Relaxed structures: TiAl

In TiAl, one Al atom in 16 was replaced by Ge, Cd or Pb. All runs used one cell of 32 atoms, in which the atoms and the lattice relaxed.

TiAl (P4/mmm), relaxed in r2SCAN+rVV10:
{"group": "P4/mmm", "cell": {"a": 2.808, "c": 4.048}, "sites": [["Al", "1d", 0.5, 0.5, 0.5], ["Ti", "1a", 0, 0, 0]]}

Ge substituting for Al in TiAl (P4/mmm), 1 in 16, relaxed in r2SCAN:
{"group": "I4/mmm", "cell": {"a": 11.248, "c": 8.088}, "sites": [["Al", "2b", 0, 0, 0.5], ["Al", "4c", 0, 0.5, 0], ["Al", "8h", 0.2486, 0.2486, 0.5], ["Al", "8i", 0, 0.2537, 0], ["Al", "8j", 0, 0.2488, 0.5], ["Ge", "2a", 0, 0, 0], ["Ti", "16k", 0.1255, 0.3745, 0.25], ["Ti", "16m", 0.1243, 0.1243, 0.2459]]}

Ge substituting for Al in TiAl (P4/mmm), 1 in 16, relaxed in PBEsol:
{"group": "I4/mmm", "cell": {"a": 11.181, "c": 8.04}, "sites": [["Al", "2b", 0, 0, 0.5], ["Al", "4c", 0, 0.5, 0], ["Al", "8h", 0.2483, 0.2483, 0.5], ["Al", "8i", 0, 0.2537, 0], ["Al", "8j", 0, 0.2485, 0.5], ["Ge", "2a", 0, 0, 0], ["Ti", "16k", 0.1255, 0.3745, 0.25], ["Ti", "16m", 0.1242, 0.1242, 0.2446]]}

Ge substituting for Al in TiAl (P4/mmm), 1 in 16, relaxed in r2SCAN+rVV10:
{"group": "I4/mmm", "cell": {"a": 11.223, "c": 8.076}, "sites": [["Al", "2b", 0, 0, 0.5], ["Al", "4c", 0, 0.5, 0], ["Al", "8h", 0.2486, 0.2486, 0.5], ["Al", "8i", 0, 0.2536, 0], ["Al", "8j", 0, 0.2488, 0.5], ["Ge", "2a", 0, 0, 0], ["Ti", "16k", 0.1255, 0.3745, 0.25], ["Ti", "16m", 0.1242, 0.1242, 0.2458]]}

Ge substituting for Al in TiAl (P4/mmm), 1 in 16, relaxed in HSE06:
{"group": "I4/mmm", "cell": {"a": 11.228, "c": 8.103}, "sites": [["Al", "2b", 0, 0, 0.5], ["Al", "4c", 0, 0.5, 0], ["Al", "8h", 0.2486, 0.2486, 0.5], ["Al", "8i", 0, 0.2534, 0], ["Al", "8j", 0, 0.2491, 0.5], ["Ge", "2a", 0, 0, 0], ["Ti", "16k", 0.1255, 0.3745, 0.25], ["Ti", "16m", 0.1243, 0.1243, 0.2463]]}

Cd substituting for Al in TiAl (P4/mmm), 1 in 16, relaxed in r2SCAN:
{"group": "I4/mmm", "cell": {"a": 11.271, "c": 8.156}, "sites": [["Al", "2a", 0, 0, 0], ["Al", "4c", 0, 0.5, 0], ["Al", "8h", 0.248, 0.248, 0.5], ["Al", "8i", 0, 0.2517, 0], ["Al", "8j", 0, 0.2505, 0.5], ["Cd", "2b", 0, 0, 0.5], ["Ti", "16k", 0.1246, 0.3754, 0.25], ["Ti", "16m", 0.1267, 0.1267, 0.2413]]}

Cd substituting for Al in TiAl (P4/mmm), 1 in 16, relaxed in PBEsol:
{"group": "I4/mmm", "cell": {"a": 11.185, "c": 8.126}, "sites": [["Al", "2a", 0, 0, 0], ["Al", "4c", 0, 0.5, 0], ["Al", "8h", 0.2476, 0.2476, 0.5], ["Al", "8i", 0, 0.2522, 0], ["Al", "8j", 0, 0.2499, 0.5], ["Cd", "2b", 0, 0, 0.5], ["Ti", "16k", 0.1246, 0.3754, 0.25], ["Ti", "16m", 0.1268, 0.1268, 0.2401]]}

Cd substituting for Al in TiAl (P4/mmm), 1 in 16, relaxed in r2SCAN+rVV10:
{"group": "I4/mmm", "cell": {"a": 11.245, "c": 8.146}, "sites": [["Al", "2a", 0, 0, 0], ["Al", "4c", 0, 0.5, 0], ["Al", "8h", 0.248, 0.248, 0.5], ["Al", "8i", 0, 0.2518, 0], ["Al", "8j", 0, 0.2505, 0.5], ["Cd", "2b", 0, 0, 0.5], ["Ti", "16k", 0.1246, 0.3754, 0.25], ["Ti", "16m", 0.1268, 0.1268, 0.2416]]}

Cd substituting for Al in TiAl (P4/mmm), 1 in 16, relaxed in HSE06:
{"group": "I4/mmm", "cell": {"a": 11.254, "c": 8.18}, "sites": [["Al", "2a", 0, 0, 0], ["Al", "4c", 0, 0.5, 0], ["Al", "8h", 0.2481, 0.2481, 0.5], ["Al", "8i", 0, 0.2517, 0], ["Al", "8j", 0, 0.2504, 0.5], ["Cd", "2b", 0, 0, 0.5], ["Ti", "16k", 0.1247, 0.3753, 0.25], ["Ti", "16m", 0.1265, 0.1265, 0.2404]]}

Pb substituting for Al in TiAl (P4/mmm), 1 in 16, relaxed in r2SCAN:
{"group": "I4/mmm", "cell": {"a": 11.31, "c": 8.159}, "sites": [["Al", "2a", 0, 0, 0], ["Al", "4c", 0, 0.5, 0], ["Al", "8h", 0.2478, 0.2478, 0.5], ["Al", "8i", 0, 0.252, 0], ["Al", "8j", 0, 0.2566, 0.5], ["Pb", "2b", 0, 0, 0.5], ["Ti", "16k", 0.1251, 0.3749, 0.25], ["Ti", "16m", 0.1272, 0.1272, 0.2402]]}

Pb substituting for Al in TiAl (P4/mmm), 1 in 16, relaxed in PBEsol:
{"group": "I4/mmm", "cell": {"a": 11.245, "c": 8.106}, "sites": [["Al", "2b", 0, 0, 0.5], ["Al", "4c", 0, 0.5, 0], ["Al", "8h", 0.2475, 0.2475, 0], ["Al", "8i", 0, 0.2563, 0], ["Al", "8j", 0, 0.2521, 0.5], ["Pb", "2a", 0, 0, 0], ["Ti", "16k", 0.125, 0.375, 0.25], ["Ti", "16m", 0.1273, 0.1273, 0.2601]]}

Pb substituting for Al in TiAl (P4/mmm), 1 in 16, relaxed in r2SCAN+rVV10:
{"group": "I4/mmm", "cell": {"a": 11.285, "c": 8.145}, "sites": [["Al", "2a", 0, 0, 0], ["Al", "4c", 0, 0.5, 0], ["Al", "8h", 0.2477, 0.2477, 0.5], ["Al", "8i", 0, 0.2521, 0], ["Al", "8j", 0, 0.2564, 0.5], ["Pb", "2b", 0, 0, 0.5], ["Ti", "16k", 0.125, 0.375, 0.25], ["Ti", "16m", 0.1271, 0.1271, 0.2402]]}

Pb substituting for Al in TiAl (P4/mmm), 1 in 16, relaxed in HSE06:
{"group": "I4/mmm", "cell": {"a": 11.284, "c": 8.178}, "sites": [["Al", "2b", 0, 0, 0.5], ["Al", "4c", 0, 0.5, 0], ["Al", "8h", 0.2479, 0.2479, 0], ["Al", "8i", 0, 0.2564, 0], ["Al", "8j", 0, 0.2521, 0.5], ["Pb", "2a", 0, 0, 0], ["Ti", "16k", 0.1253, 0.3746, 0.25], ["Ti", "16m", 0.127, 0.127, 0.2607]]}
